Mg2Zn3S2Te3 (Imm2)

Mg2Zn3S2Te3 was derived from Cd5S2Te3 (Imm2; itself made from CdTe by substitution) by replacing 40% of the Cd by Zn in an ordered pattern, then replacing Zn by Mg, then replacing Cd by Zn.

Our DFT code relaxed the cell in r2SCAN, with our DFT code's soft PAW datasets, plane waves to 500 eV, Gaussian smearing of 0.02 eV. That geometry also served for G0W0@HSE06 (VASP). A copy was also relaxed with PBEsol (our DFT code).

Computing times, on virtual CPUs of a shared AMD EPYC server
Method | k-points | One run
r2SCAN (our DFT code) | 6×6×6 | 2 min on 1 CPU
PBEsol (our DFT code) | 6×6×6 | 86 s on 1 CPU
r2SCAN+D3(BJ)-ATM (our DFT code) | 6×6×6 | 76 s on 1 CPU
HSE06 (our DFT code) | 4×4×4 | 99 s on 2 CPUs
DD-r2SCANH (VASP) | 4×4×4 | not given
G0W0@HSE06 (VASP) | 2×2×2 | not given
evGW0@r2SCAN (VASP) | 2×2×2 | not given
One run is the wall time to compute the 10-atom cell from scratch, at fixed geometry with those k-points, plus any analysis of its bands, orbitals and charges, which differs between methods. One run of DD-r2SCANH (VASP) leaves out the run for its permittivity.

The G0W0@HSE06 gap is rough, as its basis and k-mesh aren't fully converged. Spin-orbit coupling is left out of the properties listed below, though the crystal holds Te. The formation energy's elemental references include the S8 molecule.

data_Mg2Zn3S2Te3
_symmetry_space_group_name_H-M 'Imm2'
_symmetry_Int_Tables_number 44
_cell_length_a 4.186
_cell_length_b 21.441
_cell_length_c 5.86
_cell_angle_alpha 90
_cell_angle_beta 90
_cell_angle_gamma 90
loop_
_atom_site_label
_atom_site_fract_x
_atom_site_fract_y
_atom_site_fract_z
S1 0 0.2109 0.7415
Mg1 0 0.1149 0.9699
Zn1 0 0.2898 0.0241
Zn2 0.5 0 0.4853
Te1 0 0.3918 0.7711
Te2 0 0 0.7515

Property | Method and value
Band gap (eV) | r2SCAN gives 1.49, G0W0@HSE06 gives 2.52, PBEsol gives 0.89
Formation energy (eV/atom) | r2SCAN gives −0.878, PBEsol gives −0.690
Volume per atom (Å³) | r2SCAN gives 26.30, PBEsol gives 25.77
Mean static permittivity | r2SCAN gives 9.2

In r2SCAN the gap is nearly direct; the valence edge is mainly Te p. The self-consistent evGW0@r2SCAN in the program VASP gives a band gap of 2.46 eV. mBEEF in the program VASP has no result, as its relaxation didn't settle in 14 steps.

At 0 K, r2SCAN finds no imaginary vibration at the zone centre.